Relaxed structures: Nb4N5

The amount of Hf in Nb4N5 was varied, by putting it in place of one Nb atom in cells of 36 and 9 atoms. In each cell the atoms and the lattice relaxed.

Nb4N5 (I4/m), relaxed in HISS:
{"group": "I4/m", "cell": {"a": 6.817, "c": 4.245}, "sites": [["N", "2a", 0, 0, 0], ["N", "8h", 0.0917, 0.3092, 0.5], ["Nb", "8h", 0.106, 0.2832, 0]]}

Hf substituting for Nb in Nb4N5 (I4/m), 6.25% Hf, relaxed in r2SCAN:
36
Lattice="0.0085 6.9028 -4.2778 0.0085 6.9028 4.2778 6.9101 0.0085 -4.2778" pbc="T T T"
N 4.779 6.262 -6.417
N 6.281 9.047 -6.411
Nb 6.157 1.942 -4.278
N 5.582 4.1 -4.278
N 2.807 5.57 -4.278
Nb 4.952 6.183 -4.278
N 6.913 6.891 -4.278
Hf 2.038 7.646 -4.278
N 4.148 8.237 -4.278
Nb 6.206 8.843 -4.278
N 5.596 10.987 -4.278
Nb 4.193 1.503 -2.17
Nb 1.501 2.759 -2.196
N 3.466 3.451 -2.147
Nb 5.419 4.188 -2.14
N 0.639 4.785 -2.139
Nb 2.735 5.399 -2.131
N 4.779 6.262 -2.138
N 2.166 7.566 -2.125
Nb 4.201 8.405 -2.108
N 6.281 9.047 -2.144
Nb 1.51 9.662 -2.082
N 3.474 10.354 -2.131
Nb 5.427 11.09 -2.138
Nb 2.743 12.302 -2.147
N 0.012 0.021 0
N 1.304 2.793 0
Nb 0.728 4.91 0
N 2.805 5.57 0
Nb 4.974 6.197 0
Nb 1.95 7.61 0
N 4.083 8.233 0
N 1.353 9.713 0
Nb 0.676 11.875 0
N 0.639 4.785 2.139
N 2.166 7.566 2.125

Hf substituting for Nb in Nb4N5 (I4/m), 6.25% Hf, relaxed in PBEsol:
36
Lattice="0.0064 6.8459 -4.2614 0.0064 6.8459 4.2614 6.8553 0.0064 -4.2614" pbc="T T T"
N 4.756 6.211 -6.392
N 6.232 8.953 -6.389
Nb 6.115 1.937 -4.261
N 5.521 4.062 -4.261
N 2.79 5.497 -4.261
Nb 4.902 6.134 -4.261
N 6.857 6.843 -4.261
Hf 2.01 7.57 -4.261
N 4.109 8.185 -4.261
Nb 6.159 8.79 -4.261
N 5.528 10.896 -4.261
Nb 4.154 1.482 -2.151
Nb 1.478 2.734 -2.169
N 3.436 3.423 -2.135
Nb 5.385 4.146 -2.131
N 0.633 4.762 -2.129
Nb 2.715 5.367 -2.126
N 4.756 6.211 -2.131
N 2.132 7.497 -2.114
Nb 4.161 8.328 -2.11
N 6.232 8.953 -2.134
Nb 1.484 9.58 -2.092
N 3.442 10.269 -2.126
Nb 5.392 10.992 -2.13
Nb 2.722 12.213 -2.135
N 0.001 0.008 0
N 1.307 2.78 0
Nb 0.713 4.873 0
N 2.785 5.51 0
Nb 4.917 6.143 0
Nb 1.951 7.548 0
N 4.051 8.178 0
N 1.355 9.632 0
Nb 0.678 11.753 0
N 0.633 4.762 2.129
N 2.132 7.497 2.114

Hf substituting for Nb in Nb4N5 (I4/m), 6.25% Hf, relaxed in HSE06:
36
Lattice="0.0113 6.8619 -4.2554 0.0113 6.8619 4.2554 6.8658 0.0113 -4.2554" pbc="T T T"
N 4.75 6.228 -6.383
N 6.25 8.994 -6.379
Nb 6.111 1.93 -4.255
N 5.544 4.074 -4.255
N 2.8 5.532 -4.255
Nb 4.924 6.15 -4.255
N 6.874 6.853 -4.255
Hf 2.031 7.604 -4.255
N 4.125 8.195 -4.255
Nb 6.167 8.791 -4.255
N 5.568 10.921 -4.255
Nb 4.17 1.493 -2.156
Nb 1.492 2.745 -2.189
N 3.447 3.43 -2.135
Nb 5.387 4.167 -2.13
N 0.627 4.759 -2.127
Nb 2.713 5.364 -2.119
N 4.75 6.228 -2.127
N 2.155 7.519 -2.109
Nb 4.181 8.355 -2.099
N 6.25 8.994 -2.132
Nb 1.503 9.607 -2.067
N 3.459 10.292 -2.121
Nb 5.398 11.029 -2.125
Nb 2.724 12.225 -2.136
N 0.008 0.02 0
N 1.293 2.785 0
Nb 0.726 4.882 0
N 2.794 5.536 0
Nb 4.944 6.161 0
Nb 1.944 7.569 0
N 4.055 8.191 0
N 1.352 9.66 0
Nb 0.68 11.806 0
N 0.627 4.759 2.127
N 2.155 7.519 2.109

Hf substituting for Nb in Nb4N5 (I4/m), 6.25% Hf, relaxed in HISS:
36
Lattice="0.0132 6.8499 -4.2395 0.0132 6.8499 4.2395 6.8551 0.0133 -4.2395" pbc="T T T"
N 4.732 6.217 -6.36
N 6.242 8.991 -6.355
Nb 6.095 1.918 -4.239
N 5.554 4.068 -4.239
N 2.798 5.534 -4.239
Nb 4.926 6.141 -4.239
Hf 2.034 7.595 -4.239
N 4.119 8.174 -4.239
Nb 6.152 8.768 -4.239
N 5.572 10.903 -4.239
Nb 1.499 2.746 -2.176
Nb 4.168 1.489 -2.146
N 3.449 3.423 -2.129
Nb 5.377 4.168 -2.12
N 0.62 4.744 -2.119
Nb 2.7 5.347 -2.113
N 4.732 6.217 -2.119
N 2.165 7.509 -2.098
Nb 4.181 8.339 -2.093
N 6.242 8.991 -2.124
Nb 1.512 9.596 -2.063
N 3.463 10.273 -2.111
Nb 5.391 11.018 -2.12
Nb 2.713 12.197 -2.126
N 0.013 0.022 0
N 1.286 2.778 0
Nb 0.736 4.872 0
N 2.791 5.538 0
Nb 4.943 6.152 0
N 0.013 6.825 0
Nb 1.936 7.562 0
N 4.048 8.169 0
N 1.332 9.642 0
Nb 0.684 11.79 0
N 0.62 4.744 2.119
N 2.165 7.509 2.098

Hf substituting for Nb in Nb4N5 (I4/m), 25% Hf, relaxed in r2SCAN:
9
Lattice="0 0 4.2624 3.5321 3.4919 -2.1312 -3.5129 3.4728 2.1312" pbc="T T T"
N 1.323 2.787 0
Nb 0.72 4.959 0
N -0.692 2.144 2.131
Nb 1.556 2.86 2.131
N -3.496 3.456 2.131
Hf -1.47 4.205 2.131
N 0.653 4.865 2.131
Nb -0.766 1.89 4.262
N -1.263 4.165 4.262

Hf substituting for Nb in Nb4N5 (I4/m), 25% Hf, relaxed in PBEsol:
9
Lattice="0 0 4.2634 3.4888 3.4624 -2.1317 -3.4622 3.4358 2.1317" pbc="T T T"
N 1.324 2.777 0
Nb 0.725 4.914 0
N -0.657 2.098 2.132
Nb 1.512 2.803 2.132
Hf -1.441 4.162 2.132
N 0.661 4.826 2.132
Nb -0.748 1.913 4.263
N -1.266 4.107 4.263
N 0.024 6.889 4.263

Hf substituting for Nb in Nb4N5 (I4/m), 25% Hf, relaxed in HSE06:
9
Lattice="0 0 4.242 3.5182 3.4733 -2.121 -3.5012 3.4565 2.121" pbc="T T T"
N 1.315 2.779 0
Nb 0.717 4.928 0
N 0.032 6.907 0
N -0.694 2.125 2.121
Nb 1.547 2.854 2.121
Hf -1.462 4.189 2.121
N 0.648 4.852 2.121
Nb -0.767 1.87 4.242
N -1.252 4.145 4.242

Hf substituting for Nb in Nb4N5 (I4/m), 25% Hf, relaxed in HISS:
9
Lattice="0 0 4.225 3.5146 3.4603 -2.1125 -3.509 3.455 2.1125" pbc="T T T"
N 1.304 2.769 0
Nb 0.715 4.904 0
N 0.029 6.885 0
N -0.712 2.129 2.113
Nb 1.549 2.861 2.113
Hf -1.472 4.187 2.113
N 0.637 4.838 2.113
Nb -0.776 1.854 4.225
N -1.247 4.149 4.225
